Relaxed structures: HfZrS4

One point defect at a time was put into strained HfZrS4: S vacancy (next to 3 Hf); Hf vacancy; O interstitial. The perfect cell has 24 atoms. Its lattice was held, and the atoms relaxed.

HfZrS4 (P-3m1), under +1.5% of biaxial strain in the (0001) plane, relaxed in vdW-DF-cx (SIESTA):
{"group": "P-3m1", "cell": {"a": 3.67, "c": 11.448}, "sites": [["Hf", "1b", 0, 0, 0.5], ["S", "2d", "1/3", "2/3", 0.1267], ["S", "2d", "1/3", "2/3", 0.6247], ["Zr", "1a", 0, 0, 0]]}

A neutral S vacancy (next to 3 Hf) in HfZrS4 (P-3m1), under +1.5% of biaxial strain in the (0001) plane, 24-atom cell, spin-polarized, relaxed in PBE+D3(BJ) (VASP):
{"group": "P3m1", "cell": {"a": 7.34, "c": 11.403}, "sites": [["Hf", "1b", "1/3", "2/3", 0.4974], ["Hf", "3d", 0.3458, 0.1729, 0.502], ["S", "1a", 0, 0, 0.8729], ["S", "1c", "2/3", "1/3", 0.1267], ["S", "1c", "2/3", "1/3", 0.6303], ["S", "3d", 0.0023, 0.5012, 0.874], ["S", "3d", 0.1645, 0.329, 0.6196], ["S", "3d", 0.1653, 0.3307, 0.1289], ["S", "3d", 0.5016, 0.0032, 0.3737], ["Zr", "1b", "1/3", "2/3", 0.0041], ["Zr", "3d", 0.3334, 0.1667, 0.9999]]}

A neutral S vacancy (next to 3 Hf) in HfZrS4 (P-3m1), under +1.5% of biaxial strain in the (0001) plane, 24-atom cell, spin-polarized, relaxed in vdW-DF-cx (SIESTA):
{"group": "P3m1", "cell": {"a": 7.34, "c": 11.448}, "sites": [["Hf", "1b", "1/3", "2/3", 0.4982], ["Hf", "3d", 0.3458, 0.1729, 0.5026], ["S", "1a", 0, 0, 0.8725], ["S", "1c", "2/3", "1/3", 0.1264], ["S", "1c", "2/3", "1/3", 0.6306], ["S", "3d", 0.0019, 0.501, 0.8733], ["S", "3d", 0.1647, 0.3294, 0.6204], ["S", "3d", 0.1656, 0.3311, 0.1282], ["S", "3d", 0.5017, 0.0033, 0.3743], ["Zr", "1b", "1/3", "2/3", 0.003], ["Zr", "3d", 0.3334, 0.1667, 0.9995]]}

A neutral Hf vacancy in HfZrS4 (P-3m1), under +1.5% of biaxial strain in the (0001) plane, 24-atom cell, relaxed in PBE+D3(BJ) (VASP):
23
Lattice="3.6702 6.3569 0 -7.3403 0 0 0 0 11.4034" pbc="T T T"
Zr 1.822 3.173 0.042
Zr 3.662 6.348 0.046
Zr -1.842 3.17 0.075
Zr -0.007 6.348 0.078
S -3.696 2.122 1.524
S 0.002 2.106 1.496
S -1.848 5.291 1.51
S 1.838 5.281 1.498
S -1.863 1.042 4.193
S -5.508 0.876 4.44
S 0.162 4.13 4.355
S -3.443 4.359 4.499
Hf -1.684 2.905 5.642
Hf 0.237 6.331 5.64
S -2.738 5.881 5.772
Hf 1.769 3.23 6.085
S -3.555 2.039 7.138
S -0.022 2.208 7.287
S 1.72 5.294 7.278
S -5.503 1.044 10.013
S -1.852 1.056 10.035
S -3.668 4.225 10.011
S -0.02 4.237 10.032

A neutral Hf vacancy in HfZrS4 (P-3m1), under +1.5% of biaxial strain in the (0001) plane, 24-atom cell, relaxed in vdW-DF-cx (SIESTA):
23
Lattice="3.6702 6.3569 0 -7.3403 0 0 0 0 11.4477" pbc="T T T"
Zr 1.824 3.173 0.047
Zr -1.839 3.172 0.078
Zr -0.005 6.348 0.082
Zr 3.665 6.349 0.052
S -3.692 2.121 1.536
S 0.003 2.107 1.508
S -1.845 5.291 1.521
S 1.839 5.282 1.51
S -1.852 1.038 4.233
S -5.485 0.893 4.436
S 0.141 4.143 4.375
S -3.463 4.321 4.484
Hf -1.691 2.912 5.676
Hf 0.237 6.336 5.674
S -2.797 5.902 5.792
Hf 1.778 3.223 6.081
S -3.557 2.041 7.177
S -0.007 2.192 7.3
S 1.743 5.286 7.293
S -5.502 1.045 10.057
S -1.849 1.056 10.076
S -3.667 4.226 10.055
S -0.015 4.237 10.07

A neutral O interstitial in HfZrS4 (P-3m1), under +1.5% of biaxial strain in the (0001) plane, 24-atom cell, relaxed in PBE+D3(BJ) (VASP):
25
Lattice="3.6702 6.3569 0 -7.3403 0 0 0 0 11.4034" pbc="T T T"
Zr -5.409 3.066 0.178
Zr -1.931 3.066 0.178
O -3.67 1.775 0.604
S -1.725 5.365 1.354
S 1.726 5.365 1.354
S 0 2.015 1.498
S -3.67 2.762 2.09
S -5.502 0.996 4.3
S -1.838 0.996 4.3
S -3.67 4.188 4.269
S 0 4.179 4.293
Hf -5.518 3.112 5.723
Hf -1.822 3.112 5.723
Hf -3.67 6.324 5.723
Hf 0 6.294 5.719
S -3.67 2.069 7.127
S 0 2.055 7.13
S -1.849 5.228 7.128
S 1.849 5.228 7.128
S -5.575 1.037 9.885
S -1.765 1.037 9.885
S 0 3.943 9.974
S -3.67 4.138 10.012
Zr 0 6.12 11.063
Zr -3.67 6.306 11.335

A neutral O interstitial in HfZrS4 (P-3m1), under +1.5% of biaxial strain in the (0001) plane, 24-atom cell, relaxed in vdW-DF-cx (SIESTA):
25
Lattice="3.6702 6.3569 0 -7.3403 0 0 0 0 11.4477" pbc="T T T"
Zr -5.404 3.063 0.181
Zr -1.935 3.063 0.181
O -3.67 1.775 0.57
S -1.725 5.367 1.361
S 1.725 5.367 1.361
S 0 2.018 1.504
S -3.67 2.773 2.118
S -5.502 0.996 4.317
S -1.838 0.996 4.317
S -3.67 4.187 4.285
S 0 4.177 4.31
Hf -5.519 3.11 5.749
Hf -1.821 3.11 5.749
Hf -3.67 6.329 5.749
Hf 0 6.294 5.741
S -3.67 2.068 7.159
S 0 2.053 7.163
S -1.85 5.227 7.157
S 1.851 5.227 7.157
S -5.575 1.037 9.92
S -1.765 1.037 9.92
S 0 3.938 10.009
S -3.67 4.142 10.05
Zr 0 6.114 11.105
Zr -3.67 6.305 11.377
